Computed properties of RhAl5Ir3 (Imm2)

RhAl5Ir3 was built from RhCo8 (I4/mmm) by replacing 37.5% of the Co by Ir in an ordered pattern, then replacing Co by Al.

PBEsol: plane-wave DFT (VASP), gave the structure
MACE-MPA-0: machine-learned potential, relaxed for itself

Computing times, on virtual CPUs of a shared Intel Xeon server
Method | k-points | One run
PBEsol (VASP) | 10×10×10 | 73 s on 12 CPUs
r2SCAN (VASP) | 10×10×10 | 5.8 min on 12 CPUs
MACE-MPA-0 | n/a | under 1 s on 1 CPU
One run is the wall time to compute the 9-atom cell from scratch, at fixed geometry with those k-points, plus any analysis of its bands, orbitals and charges, which differs between methods.

The density of states is a broadened average over interpolated bands, and can be 20% or more from the value at the Fermi level itself.

The crystal is orthorhombic (Imm2). Its primitive cell in POSCAR format:
RhAl5Ir3
1.0
-4.1716 4.2183 1.7857
4.1716 -4.2183 1.7857
4.1716 4.2183 -1.7857
Al Ir Rh
5 3 1
Direct
0.347 0.3267 0.6737
0.653 0.3267 0.9797
0 0.3234 0.3234
0.3172 0.0087 0.3259
0.6828 0.0087 0.6914
0.6686 0.6951 0.3637
0.3314 0.6951 0.0266
0 0.6342 0.6342
0 0.9814 0.9814

Formation energy (eV/atom): PBEsol gives −0.728, MACE-MPA-0 gives −0.754
Volume per atom (Å³): PBEsol gives 13.97, MACE-MPA-0 gives 14.19
Bulk modulus (GPa): MACE-MPA-0 gives 188
Density of states at E_F (states/eV per atom): PBEsol gives 0.41

It has no band gap in PBEsol.

At 0 K, MACE-MPA-0 finds it unstable, with imaginary vibration in a supercell of 72 atoms (down to 34i cm⁻¹).